Computed properties of YCuOSe (P4/nmm)

The starting structure is a calculated one from the Materials Cloud three-dimensional crystals database, as copied in the data set Massive Atomic Diversity.

Method
Structure relaxed by r2SCAN in our DFT code. Relaxed separately: the hybrid HSE06 (VASP) and PBEsol (our DFT code).

Computing times, on virtual CPUs of a shared AMD EPYC server
Method | k-points | One run
r2SCAN (our DFT code) | 7×7×3 | 26 s on 1 CPU
PBEsol (our DFT code) | 7×7×3 | 18 s on 1 CPU
r2SCAN+rVV10 (our DFT code) | 7×7×3 | 13 s on 1 CPU
DD-PBE0 (our DFT code) | 4×4×2 | 43 s on 1 CPU
HSE06 (VASP) | 4×4×2 | not given
One run is the wall time to compute the 8-atom cell from scratch, at fixed geometry with those k-points, plus any analysis of its bands, orbitals and charges, which differs between methods. One run of DD-PBE0 (our DFT code) leaves out the run for its permittivity. Semilocal runs correct the energies, forces and stresses of HSE06 (VASP) for a coarse k-mesh, and a single run's time leaves them out.

The HSE06 k-mesh is coarse, which can put its gap about 0.05 eV off.

Properties
Property | r2SCAN | HSE06 | PBEsol
Band gap (eV) | 1.77 | 2.43 | 1.32
Formation energy (eV/atom) | −2.194 | −2.205 | −2.023
Volume per atom (Å³) | 16.37 | 16.45 | 15.83
Mean static permittivity | 18.9 | n/a | 19.4
Bulk modulus (GPa) | n/a | n/a | 93
Harmonic-mean electron mass (m_e) | 0.275 | 0.262 | 0.230

In r2SCAN the gap is direct; the valence edge is mainly Se p and Cu d.

Experiment
The measured lattice constant a is 3.8789 Å (Ueda et al., 2007), while r2SCAN gives 3.871 Å. The measured lattice constant c is 8.7311 Å (Ueda et al., 2007), while r2SCAN gives 8.740 Å. The measured volume per atom is 16.42 Å³ (Ueda et al., 2007), while r2SCAN gives 16.37 Å³. The measured band gap is 2.58 eV (Ueda et al., 2007), while HSE06 gives 2.43 eV.

Stability
At 0 K, r2SCAN finds no imaginary vibration at the zone centre.

Structure
The crystal is tetragonal (P4/nmm). Its primitive cell in POSCAR format:
YCuOSe
1.0
3.871 0 0
0 3.871 0
0 0 8.7402
O Cu Se Y
2 2 2 2
Direct
0 0 0.5
0.5 0.5 0.5
0 0 0
0.5 0.5 0
0.5 0 0.8185
0 0.5 0.1815
0.5 0 0.3723
0 0.5 0.6277

Y has 4 O at 2.23 Å.